Computed properties of C18H8N4S2 (C2/m)

C18H8N4S2 was modelled from C18H8N4O2 (C2/m) by replacing O by S.

Method
r2SCAN+D3(BJ): meta-GGA DFT, gave the structure
HSE06+D3(BJ): hybrid DFT, at the r2SCAN+D3(BJ) geometry
rVV10: plane-wave DFT, relaxed for itself

Computing times, on virtual CPUs of a shared AMD EPYC server
Method | k-points | One run
r2SCAN+D3(BJ) | 4×4×9 | 3.7 min on 2 CPUs
rVV10 | 4×4×9 | 2.2 min on 1 CPU
r2SCAN+D3(BJ)-ATM | 4×4×9 | 2.7 min on 1 CPU
PBE0 | 2×2×5 | 2.4 min on 2 CPUs
HSE06+D3(BJ) | 4×4×9 | 3.6 min on 8 CPUs
One run is the wall time to compute the 32-atom cell from scratch, at fixed geometry with those k-points, plus any analysis of its bands, orbitals and charges, which differs between methods.

The cell's proportions changed by 26% as it relaxed. The formation energy's elemental references include diamond-cubic C and the S8 molecule.

Properties
Property | r2SCAN+D3(BJ) | HSE06+D3(BJ) | rVV10
Band gap (eV) | 0.69 | 1.55 | 0.50
Formation energy (eV/atom) | 0.079 | n/a | 0.036
Volume per atom (Å³) | 10.53 | n/a | 10.53
Harmonic-mean electron mass (m_e) | 1.731 | 1.539 | 1.961

In r2SCAN+D3(BJ) the gap is indirect; the valence edge is mainly S p and N p; the conduction edge is mainly C p and S p. PBE0 typically makes a semiconductor's gap 0.5 eV too wide. The hybrid PBE0 in a DFT program disagrees on the band gap, giving 2.27 eV.

Stability
In r2SCAN+D3(BJ) it is unstable against its elements.

Structure
data_C18H8N4S2
_symmetry_space_group_name_H-M 'C2/m'
_symmetry_Int_Tables_number 12
_cell_length_a 9.199
_cell_length_b 16.933
_cell_length_c 4.327
_cell_angle_alpha 90
_cell_angle_beta 91.64
_cell_angle_gamma 90
loop_
_atom_site_label
_atom_site_fract_x
_atom_site_fract_y
_atom_site_fract_z
H1 0.2027 0.3531 0.1351
H2 0.0982 0.0933 0.3065
C1 0.6298 0 0.3093
C2 0.0612 0.426 0.4001
C3 0.1146 0.3546 0.2956
C4 0.0572 0.2824 0.393
C5 0.0561 0.1489 0.391
N1 0.113 0.2138 0.2835
S1 0.7865 0 0.1273